Relaxed structures: SnZnSeTe

In SnZnSeTe, every Zn atom was replaced by Cd or Pb. Each began in the structure of SnZnSeTe, and the atoms and the lattice relaxed within its symmetry.

SnZnSeTe (Pm), relaxed in rVV10 (VASP):
{"group": "Pm", "cell": {"a": 4.413, "b": 4.303, "c": 6.565, "beta": 99.38}, "sites": [["Se", "1a", 0.1094, 0, 0.4498], ["Sn", "1b", 0.5526, 0.5, 0.4776], ["Te", "1b", 0.5568, 0.5, 0.9433], ["Zn", "1a", 0.8652, 0, 0.0874]]}

SnZnSeTe (Pm), relaxed in r2SCAN (VASP):
{"group": "Pm", "cell": {"a": 4.534, "b": 4.23, "c": 6.562, "beta": 102.24}, "sites": [["Se", "1a", 0.1297, 0, 0.4445], ["Sn", "1b", 0.5413, 0.5, 0.4808], ["Te", "1b", 0.5608, 0.5, 0.9404], ["Zn", "1a", 0.8522, 0, 0.0923]]}

SnZnSeTe (Pm), relaxed in HISS (our DFT code):
{"group": "Pm", "cell": {"a": 4.579, "b": 4.219, "c": 6.594, "beta": 103.54}, "sites": [["Se", "1a", 0.1337, 0, 0.4441], ["Sn", "1b", 0.5357, 0.5, 0.485], ["Te", "1b", 0.5625, 0.5, 0.9372], ["Zn", "1a", 0.8522, 0, 0.0917]]}

SnZnSeTe (Pm), relaxed in optB88-vdW (CP2K):
{"group": "Pm", "cell": {"a": 4.487, "b": 4.301, "c": 6.63, "beta": 100.92}, "sites": [["Se", "1a", 0.1148, 0, 0.4469], ["Sn", "1b", 0.5447, 0.5, 0.4828], ["Te", "1b", 0.5548, 0.5, 0.9442], ["Zn", "1a", 0.8697, 0, 0.084]]}

SnCdSeTe (started in P4mm), unstable to distortion according to a learned potential, relaxed in rVV10 (VASP):
{"group": "Pm", "cell": {"a": 4.276, "b": 4.276, "c": 6.449, "beta": 90.0}, "sites": [["Cd", "1a", 0.021, 0, 0.0391], ["Se", "1a", 0.0213, 0, 0.4728], ["Sn", "1b", 0.5208, 0.5, 0.4877], ["Te", "1b", 0.521, 0.5, 0.9584]]}

SnCdSeTe (started in P4mm), unstable to distortion according to a learned potential, relaxed in r2SCAN (VASP):
{"group": "Pm", "cell": {"a": 4.204, "b": 4.204, "c": 6.398, "beta": 90.09}, "sites": [["Cd", "1a", 0.0211, 0, 0.9556], ["Se", "1a", 0.0195, 0, 0.5293], ["Sn", "1b", 0.5223, 0.5, 0.5114], ["Te", "1b", 0.521, 0.5, 0.0457]]}

SnCdSeTe (Pm), held on the lattice of SnZnSeTe, relaxed in PBEsol (our DFT code):
{"group": "Pm", "cell": {"a": 4.257, "b": 4.189, "c": 6.385, "beta": 98.61}, "sites": [["Cd", "1a", 0.0009, 0, 0.0404], ["Se", "1a", 0.0653, 0, 0.4666], ["Sn", "1b", 0.5127, 0.5, 0.4922], ["Te", "1b", 0.505, 0.5, 0.9588]]}

SnCdSeTe (Pm), held on the lattice of SnZnSeTe, relaxed in rVV10 (VASP):
{"group": "Pm", "cell": {"a": 4.405, "b": 4.303, "c": 6.606, "beta": 99.8}, "sites": [["Cd", "1a", 0.9875, 0, 0.0419], ["Se", "1a", 0.0789, 0, 0.4632], ["Sn", "1b", 0.5141, 0.5, 0.4974], ["Te", "1b", 0.5035, 0.5, 0.9554]]}

SnCdSeTe (Pm), held on the lattice of SnZnSeTe, relaxed in r2SCAN (VASP):
{"group": "Pm", "cell": {"a": 4.536, "b": 4.231, "c": 6.63, "beta": 103.2}, "sites": [["Cd", "1a", 0.9071, 0, 0.0613], ["Se", "1a", 0.1385, 0, 0.457], ["Sn", "1b", 0.5429, 0.5, 0.5004], ["Te", "1b", 0.4955, 0.5, 0.9393]]}

SnCdSeTe (Pm), held on the lattice of SnZnSeTe, relaxed in HISS (our DFT code):
{"group": "Pm", "cell": {"a": 4.586, "b": 4.22, "c": 6.653, "beta": 104.35}, "sites": [["Cd", "1a", 0.8788, 0, 0.0723], ["Se", "1a", 0.1559, 0, 0.4545], ["Sn", "1b", 0.5511, 0.5, 0.5011], ["Te", "1b", 0.4982, 0.5, 0.9301]]}

SnCdSeTe (Pm), held on the lattice of SnZnSeTe, relaxed in HSE06 (our DFT code):
{"group": "Pm", "cell": {"a": 4.57, "b": 4.24, "c": 6.643, "beta": 103.37}, "sites": [["Cd", "1a", 0.8848, 0, 0.0719], ["Se", "1a", 0.1494, 0, 0.4574], ["Sn", "1b", 0.5496, 0.5, 0.4968], ["Te", "1b", 0.5002, 0.5, 0.9318]]}

SnCdSeTe (Pm), held on the lattice of SnZnSeTe, relaxed in optB88-vdW (CP2K):
{"group": "Pm", "cell": {"a": 4.487, "b": 4.305, "c": 6.695, "beta": 102.26}, "sites": [["Cd", "1a", 0.9505, 0, 0.049], ["Se", "1a", 0.1073, 0, 0.4587], ["Sn", "1b", 0.5295, 0.5, 0.5018], ["Te", "1b", 0.4967, 0.5, 0.9485]]}
